Relaxed structures: Ti8CN3

In Ti8CN3, one N atom in 6 (site 2 of 2) was replaced by O or S. All runs used one cell of 24 atoms, in which the atoms and the lattice relaxed.

O substituting for N (site 2 of 2) in Ti8CN3 (Cmmm), 1 in 6, relaxed in PBEsol (VASP):
{"group": "Immm", "cell": {"a": 6.957, "b": 6.964, "c": 12.102}, "sites": [["C", "4i", 0, 0, 0.2497], ["N", "2c", 0, 0, 0.5], ["N", "4j", 0, 0.5, 0.1239], ["N", "4j", 0, 0.5, 0.3746], ["O", "2a", 0, 0, 0], ["Ti", "4g", 0, 0.2983, 0], ["Ti", "4h", 0, 0.2975, 0.5], ["Ti", "8l", 0, 0.2987, 0.2492], ["Ti", "8m", 0.2033, 0, 0.3768], ["Ti", "8m", 0.2056, 0, 0.1235]]}

S substituting for N (site 2 of 2) in Ti8CN3 (Cmmm), 1 in 6, relaxed in PBEsol (VASP):
{"group": "Immm", "cell": {"a": 7.055, "b": 7.058, "c": 12.306}, "sites": [["C", "4i", 0, 0, 0.2544], ["N", "2c", 0, 0, 0.5], ["N", "4j", 0, 0.5, 0.1241], ["N", "4j", 0, 0.5, 0.3721], ["S", "2a", 0, 0, 0], ["Ti", "4e", 0.1845, 0.5, 0.5], ["Ti", "4f", 0.2025, 0.5, 0], ["Ti", "8l", 0, 0.2023, 0.3786], ["Ti", "8l", 0, 0.214, 0.1366], ["Ti", "8m", 0.2006, 0.5, 0.2507]]}
